Relaxed structures: VSnS3Se

Sheets with different numbers of (100) layers were taken from layered VSnS3Se, stacked as in the bulk. Indices refer to the conventional cell of the ordered crystal (Cm). Each sheet stands free in vacuum, and its atoms and in-plane lattice relaxed.

A sheet of VSnS3Se (Cm), 1 layer, spin-polarized, relaxed in PBE+D3(BJ) (VASP):
6
Lattice="6.3857 0 0 0 3.4109 0 0 0 16.003" pbc="T T F"
S 1.96 0 6.47
S 5.346 1.705 6.563
V 0.045 0 7.771
Sn 3.132 1.705 8.011
S 0.925 1.705 9.278
Se 4.556 0 9.549

A sheet of VSnS3Se (Cm), 2 layers, spin-polarized, relaxed in PBE+D3(BJ) (VASP):
12
Lattice="6.3423 0 0 0 3.4409 0 0 0 21.6064" pbc="T T F"
S 1.88 0 6.411
S 5.451 1.72 6.571
Sn 3.174 1.72 7.704
V 0.019 0 8.05
S 1.017 1.72 9.303
Se 4.386 0 9.462
S 5.269 1.72 12.115
S 2.291 0 12.173
V 3.351 1.72 13.392
Sn 0.097 0 13.656
S 4.224 0 14.895
Se 1.489 1.72 15.173
